Relaxed structures: Pt2PBr

Sheets with different numbers of (0001) layers were taken from layered Pt2PBr, stacked as in the bulk. Indices refer to the conventional cell of the ordered crystal (R3m). Each sheet stands free in vacuum, and its atoms and in-plane lattice relaxed.

A sheet of Pt2PBr (R3m), 1 layer, relaxed in PBE+D3(BJ) (GPAW):
4
Lattice="3.7948 0 0 -1.8974 3.2864 0 0 0 16.6057" pbc="T T F"
P 0 0 6.513
Pt 0 2.191 7.105
Pt 1.897 1.095 8.629
Br 0 0 10.117

A sheet of Pt2PBr (R3m), 2 layers, relaxed in PBE+D3(BJ) (GPAW):
8
Lattice="3.7944 0 0 -1.8972 3.286 0 0 0 22.9701" pbc="T T F"
P 0 0 6.474
Pt 0 2.191 7.067
Pt 1.897 1.095 8.589
Br 0 0 10.064
P 0 2.191 12.915
Pt 1.897 1.095 13.518
Pt 0 0 15.035
Br 0 2.191 16.523

A sheet of Pt2PBr (R3m), 3 layers, relaxed in PBE+D3(BJ) (GPAW):
12
Lattice="3.7923 0 0 -1.8962 3.2842 0 0 0 29.3345" pbc="T T F"
P 0 0 6.435
Pt 0 2.189 7.035
Pt 1.896 1.095 8.558
Br 0 0 10.035
P 0 2.189 12.869
Pt 1.896 1.095 13.483
Pt 0 0 15
Br 0 2.189 16.474
P 1.896 1.095 19.306
Pt 0 0 19.916
Pt 0 2.189 21.434
Br 1.896 1.095 22.921
